Relaxed structures from a DFT study of 2H-WSe2 (P63/mmc) with N on 2.08% of the Se sites (6.7×10²⁰ cm⁻³); bulk layered crystal, periodic array of neutral dopants, at the undoped r2SCAN+rVV10 lattice

They can include metastable forms, forms that only their symmetry keeps from distorting, and reference structures, such as a clean host or a free molecule. Many lattices were held, and may come from another functional.

A doped cell (1 N, 47 Se and 24 W atoms, net moment 0.4 μB), relaxed in r2SCAN+rVV10 on the undoped crystal's lattice:
72
Lattice="-9.9001 -5.7158 0 -9.9001 5.7158 0 0 0 -13.1509" pbc="T T T"
Se -11.55 -4.762 -11.528
Se -13.2 -1.909 -11.529
Se -9.9 -1.909 -11.529
Se -6.6 -1.908 -11.529
Se -18.15 0.949 -11.529
Se -14.85 0.948 -11.529
Se -11.55 0.948 -11.529
Se -8.25 0.949 -11.529
Se -4.95 0.949 -11.529
Se -13.205 3.803 -11.529
Se -9.894 3.803 -11.528
Se -6.6 3.807 -11.529
W -9.9 -3.815 -9.858
W -14.85 -0.957 -9.859
W -11.55 -0.957 -9.859
W -8.25 -0.957 -9.859
W -4.95 -0.956 -9.858
W -16.5 1.901 -9.859
W -13.2 1.901 -9.858
W -9.9 1.901 -9.858
W -6.6 1.901 -9.859
W -3.3 1.901 -9.858
W -11.55 4.758 -9.868
W -8.25 4.759 -9.858
Se -13.2 -1.91 -8.191
Se -9.9 -1.91 -8.191
Se -6.599 -1.909 -8.191
Se -18.15 0.948 -8.19
Se -14.849 0.949 -8.191
Se -11.55 0.949 -8.19
Se -8.251 0.949 -8.191
Se -4.949 0.948 -8.191
Se -1.65 0.941 -8.191
Se -13.195 3.809 -8.192
Se -9.905 3.809 -8.192
Se -6.601 3.807 -8.191
Se -14.845 -0.95 -4.969
Se -8.244 -0.951 -4.97
Se -11.546 -0.948 -4.969
Se -16.498 1.905 -4.968
Se -6.593 1.906 -4.969
Se -9.937 -3.866 -4.943
Se -4.876 -0.959 -4.941
Se -3.256 1.85 -4.942
Se -13.168 1.971 -4.941
Se -9.925 1.971 -4.942
Se -8.316 4.757 -4.942
N -1.647 -0.951 -4.21
W -8.247 -4.762 -3.293
W -13.19 -1.907 -3.303
W -9.902 -1.907 -3.304
W -6.59 -1.908 -3.303
W -14.847 0.96 -3.302
W -11.547 0.954 -3.292
W -8.246 0.961 -3.304
W -4.947 0.954 -3.292
W -6.601 3.809 -3.303
W -3.175 -1.834 -3.246
W -1.646 0.813 -3.248
W -10.018 3.882 -3.247
Se -13.188 -3.812 -1.631
Se -9.906 -3.811 -1.631
Se -6.595 -3.808 -1.631
Se -14.847 -0.952 -1.641
Se -11.546 -0.955 -1.632
Se -8.247 -0.951 -1.645
Se -4.94 -0.958 -1.63
Se -13.199 1.915 -1.63
Se -9.894 1.915 -1.631
Se -6.6 1.908 -1.632
Se -8.253 4.758 -1.631
Se -1.647 -0.951 -1.393
